Crystal record: Cd4ZnSe3STe (C2)

Cd4ZnSe3STe was built from Cd4HgS4Te (Imm2; itself made from Cd5S4Te by substitution) by replacing Hg by Zn, then replacing 75% of the S by Se in an ordered pattern, then rearranging the Se and S atoms into a pattern of space group C2.

Method
Structure relaxed by HSE06 in the program VASP. Relaxed separately: r2SCAN (VASP).

Computing times, on virtual CPUs of a shared Intel Xeon server
Method | k-points | One run
HSE06 (VASP) | 2×2×2 | 7.1 min on 16 CPUs
r2SCAN (VASP) | 3×3×3 | 3.8 min on 8 CPUs
One run is the wall time to compute the 20-atom cell from scratch, at fixed geometry with those k-points, plus any analysis of its bands, orbitals and charges, which differs between methods. Semilocal runs correct the energies, forces and stresses of HSE06 (VASP) for a coarse k-mesh, and a single run's time leaves them out.

Spin-orbit coupling is left out of the properties listed below, though the crystal holds Te. The formation energy's elemental references include the S8 molecule. The HSE06 k-mesh is coarse, which can put its gap about 0.1 eV off.

Structure
The crystal is monoclinic, C2 (No. 5), with a = 6.074 Å, b = 30.514 Å, c = 6.075 Å, β = 90.1°. Its sites are Se 2b (0, 0.3879, 1/2), 2b (0, 0.8055, 1/2), 2a (0, 0.3053, 0), 2a (0, 0.7059, 0), 2b (0, 0.6060, 1/2), 2a (0, 0.1052, 0); S 2a (0, 0.8882, 0), 2b (0, 0.2051, 1/2); Cd 4c (0.253, 0.0542, 0.250), 4c (0.257, 0.4371, 0.245), 4c (0.242, 0.2541, 0.259), 4c (0.243, 0.1567, 0.746); Te 2b (0, 0.9961, 1/2), 2a (0, 0.4954, 0); Zn 4c (0.241, 0.8477, 0.241).

Properties
Property | HSE06 | r2SCAN
Band gap (eV) | 1.37 | 0.94
Formation energy (eV/atom) | −0.718 | −0.716
Volume per atom (Å³) | 28.15 | 28.01

In HSE06 the gap is direct in this ordered cell; the conduction edge is mainly Cd s and Se s. PBEsol in the program VASP disagrees on the band gap, giving 0.42 eV. optPBE-vdW typically makes a semiconductor's gap 1.0 eV too narrow. OptPBE-vdW in the program VASP disagrees on the band gap, giving 0.43 eV.

Stability
At 0 K, the machine-learned potential SevenNet-l3i5 finds no imaginary vibration in a supercell of 80 atoms.